PtNiCuRu (Imm2)

This crystal was built from PtNiCu2 (P4mm) by replacing 50% of the Cu by Ru in an ordered pattern.

Method
Structure relaxed by PBEsol in our DFT code. Relaxed separately: the hybrid HSE06 (our DFT code) and the machine-learned potential MACE-MPA-0.

Computing times, on virtual CPUs of a shared AMD EPYC server
Method | k-points | One run
PBEsol (our DFT code) | 9×9×9 | 2 min on 1 CPU
r2SCAN-L (VASP) | 9×9×9 | not given
r2SCAN (our DFT code) | 9×9×9 | 1.8 min on 1 CPU
HSE06 (our DFT code) | 7×7×7 | 1.7 min on 6 CPUs
MACE-MPA-0 | n/a | under 1 s on 1 CPU
One run is the wall time to compute the 8-atom cell from scratch, at fixed geometry with those k-points, plus any analysis of its bands, orbitals and charges, which differs between methods.

The properties listed below are for a state with no moment on Ni. HSE06 tends to make a metal's bands too wide and its moments too large, so a GGA is often nearer to measurement. The density of states is a broadened average over interpolated bands, and can be 20% or more from the value at the Fermi level itself.

Structure
The crystal is orthorhombic (Imm2). Its primitive cell in extended XYZ format, in Å:
8
Lattice="-2.6927 2.6927 0 -2.6098 -2.6098 0 2.6513 -0.0414 7.2029" pbc="T T T"
Ni -2.651 0.041 7.182
Ni -2.651 0.041 0.045
Ru 0 0 3.826
Ru -1.305 -1.305 5.519
Cu -2.651 0.041 3.765
Cu -1.346 1.346 5.57
Pt -1.305 -1.305 1.81
Pt -1.346 1.346 1.907

Properties
Formation energy (eV/atom): PBEsol gives 0.126, HSE06 gives 0.204, MACE-MPA-0 gives 0.106
Volume per atom (Å³): PBEsol gives 12.65, HSE06 gives 12.82, MACE-MPA-0 gives 13.18
Bulk modulus (GPa): PBEsol gives 252, MACE-MPA-0 gives 208
Density of states within 0.4 eV of E_F (states/eV per atom): PBEsol gives 1.37, HSE06 gives 0.80
Shear modulus (GPa): PBEsol gives 88, MACE-MPA-0 gives 78
Debye temperature from elasticity (K): PBEsol gives 363, MACE-MPA-0 gives 344

It has no band gap in PBEsol, and the states at the Fermi level are mainly Ru d and Ni d. It has none in HSE06 either.

Stability
At 0 K, PBEsol finds no imaginary vibration at the zone centre, though HSE06 finds it unstable against strain. In PBEsol it is unstable against its elements.